Relaxed structures: PbSnSSe

In PbSnSSe, a fraction x of the S atoms was replaced by Te. Every composition used one cell of 8 atoms with 2 of these sites, and the atoms and the lattice relaxed.

Pb2Sn2TeSSe2 (Pm), relaxed in PBEsol:
{"group": "Pm", "cell": {"a": 7.435, "b": 4.288, "c": 7.495, "beta": 109.56}, "sites": [["Pb", "1a", 0.994, 0, 0.235], ["Pb", "1b", 0.9795, 0.5, 0.74], ["S", "1a", 0.7432, 0, 0.5143], ["Se", "1a", 0.2584, 0, 0.0147], ["Se", "1b", 0.7404, 0.5, 0.0028], ["Sn", "1a", 0.5277, 0, 0.7454], ["Sn", "1b", 0.4995, 0.5, 0.2382], ["Te", "1b", 0.2575, 0.5, 0.5097]]}

Pb2Sn2TeSSe2 (Pm), relaxed in HSE06:
{"group": "Pm", "cell": {"a": 7.504, "b": 4.327, "c": 7.767, "beta": 108.9}, "sites": [["Pb", "1a", 0.9924, 0, 0.2299], ["Pb", "1b", 0.9722, 0.5, 0.733], ["S", "1a", 0.7536, 0, 0.5358], ["Se", "1a", 0.2619, 0, 0.0287], ["Se", "1b", 0.746, 0.5, 0.0024], ["Sn", "1a", 0.5272, 0, 0.7375], ["Sn", "1b", 0.4864, 0.5, 0.2248], ["Te", "1b", 0.2603, 0.5, 0.5079]]}

Pb2Sn2TeSSe2 (Pm), relaxed in HISS:
{"group": "Pm", "cell": {"a": 7.446, "b": 4.31, "c": 7.818, "beta": 108.71}, "sites": [["Pb", "1a", 0.9892, 0, 0.2278], ["Pb", "1b", 0.9746, 0.5, 0.7334], ["S", "1a", 0.7562, 0, 0.5417], ["Se", "1a", 0.2622, 0, 0.0324], ["Se", "1b", 0.7462, 0.5, 0.0031], ["Sn", "1a", 0.5246, 0, 0.7332], ["Sn", "1b", 0.4873, 0.5, 0.2213], ["Te", "1b", 0.2598, 0.5, 0.5072]]}

PbSnTeSe (P21/m), relaxed in r2SCAN:
{"group": "P2_1/m", "cell": {"a": 7.676, "b": 4.439, "c": 7.705, "beta": 109.52}, "sites": [["Pb", "2e", 0.238, 0.75, 0.9939], ["Se", "2e", 0.0017, 0.75, 0.2641], ["Sn", "2e", 0.2292, 0.25, 0.4969], ["Te", "2e", 0.497, 0.75, 0.7452]]}

PbSnTeSe (P21/m), relaxed in PBEsol:
{"group": "P2_1/m", "cell": {"a": 7.579, "b": 4.379, "c": 7.589, "beta": 109.49}, "sites": [["Pb", "2e", 0.2344, 0.75, 0.9941], ["Se", "2e", 0.0021, 0.75, 0.2619], ["Sn", "2e", 0.2313, 0.25, 0.4952], ["Te", "2e", 0.4967, 0.75, 0.7439]]}
